Relaxed structures: GaAlAs2

Films of GaAlAs2 with (11-20) faces were cut to different thicknesses. Each has the bulk's composition, and bare surfaces. Indices refer to the conventional cell of the ordered crystal (R3m). On the cubic axes of the simpler crystal in which Al and Ga aren't told apart, (11-20) is of the type {110}. The in-plane lattice was held at the bulk's, and all atoms relaxed.

The (11-20) surface of GaAlAs2 (R3m), 12.0 Å film, relaxed in PBEsol (GPAW):
24
Lattice="6.9688 0.0023 0 -2.3212 6.5646 0 0 0 23.0273" pbc="T T F"
As 3.416 2.511 6.242
As -1.221 5.786 6.239
Ga 3.218 0.19 6.966
Al 5.525 3.482 6.995
Ga 2.416 3.218 8.4
Al -2.215 6.492 8.382
As 0.088 2.389 8.532
As 2.428 5.685 8.528
As 3.559 2.421 10.465
As -1.1 5.692 10.453
Ga 1.235 6.513 10.55
Al -1.075 3.225 10.555
Ga 2.395 3.231 12.478
Al -2.235 6.507 12.473
As 0.061 2.409 12.574
As 2.399 5.703 12.563
As 3.588 2.403 14.499
As -1.073 5.671 14.495
Al -1.054 3.21 14.645
Ga 1.256 6.501 14.628
Al 6.686 0.2 16.032
Ga 2.057 3.473 16.061
As -0.061 2.504 16.789
As 2.255 5.794 16.785

The (11-20) surface of GaAlAs2 (R3m), 16.0 Å film, relaxed in PBEsol (GPAW):
32
Lattice="6.9688 0.0023 0 -2.3212 6.5646 0 0 0 27.0382" pbc="T T F"
As 3.395 2.526 6.239
As -1.243 5.802 6.236
Ga 3.198 0.203 6.957
Al 5.507 3.495 6.984
Ga 2.401 3.229 8.401
Al -2.232 6.504 8.384
As 0.071 2.402 8.519
As 2.409 5.697 8.518
As 3.539 2.434 10.471
Al -1.096 3.241 10.534
As -1.122 5.708 10.461
Ga 1.213 6.527 10.533
As 0.053 2.418 12.539
Ga 2.377 3.243 12.491
As 2.389 5.707 12.534
Al -2.258 6.524 12.485
As 3.549 2.425 14.504
As -1.108 5.7 14.499
Ga 1.217 6.525 14.547
Al -1.098 3.242 14.553
Ga 2.373 3.245 16.505
Al -2.257 6.524 16.504
As 0.038 2.426 16.577
As 2.379 5.717 16.567
As 3.57 2.415 18.52
As -1.09 5.684 18.519
Ga 1.24 6.512 18.637
Al -1.071 3.222 18.654
Al 6.668 0.213 20.054
Ga 2.038 3.486 20.081
As -0.082 2.519 20.802
As 2.235 5.808 20.8
